Relaxed structures: B6P

A uniaxial stress strained B6P along [0001]. Positive strain is tensile. The atoms and the rest of the lattice relaxed, so that the only stress is the imposed one.

B6P (R-3m), -0.5% uniaxial strain along [0001], relaxed in PBE (VASP):
{"group": "R-3m", "cell": {"a": 5.997, "c": 11.793}, "sites": [["B", "18h", 0.0227, 0.5114, 0.6952], ["B", "18h", 0.1044, 0.2087, 0.8823], ["P", "6c", 0, 0, 0.4049]]}

B6P (R-3m), +0.5% uniaxial strain along [0001], relaxed in PBE (VASP):
{"group": "R-3m", "cell": {"a": 5.989, "c": 11.912}, "sites": [["B", "18h", 0.0223, 0.5112, 0.6951], ["B", "18h", 0.1047, 0.2094, 0.8829], ["P", "6c", 0, 0, 0.4053]]}

B6P (R-3m), +1% uniaxial strain along [0001], relaxed in PBE (VASP):
{"group": "R-3m", "cell": {"a": 5.985, "c": 11.971}, "sites": [["B", "18h", 0.0222, 0.5111, 0.695], ["B", "18h", 0.1049, 0.2097, 0.8831], ["P", "6c", 0, 0, 0.4055]]}

B6P (R-3m), +1% uniaxial strain along [0001], other dimensions held, relaxed in PBE (VASP):
{"group": "R-3m", "cell": {"a": 5.993, "c": 11.971}, "sites": [["B", "18h", 0.0223, 0.5111, 0.695], ["B", "18h", 0.1048, 0.2097, 0.8831], ["P", "6c", 0, 0, 0.4055]]}
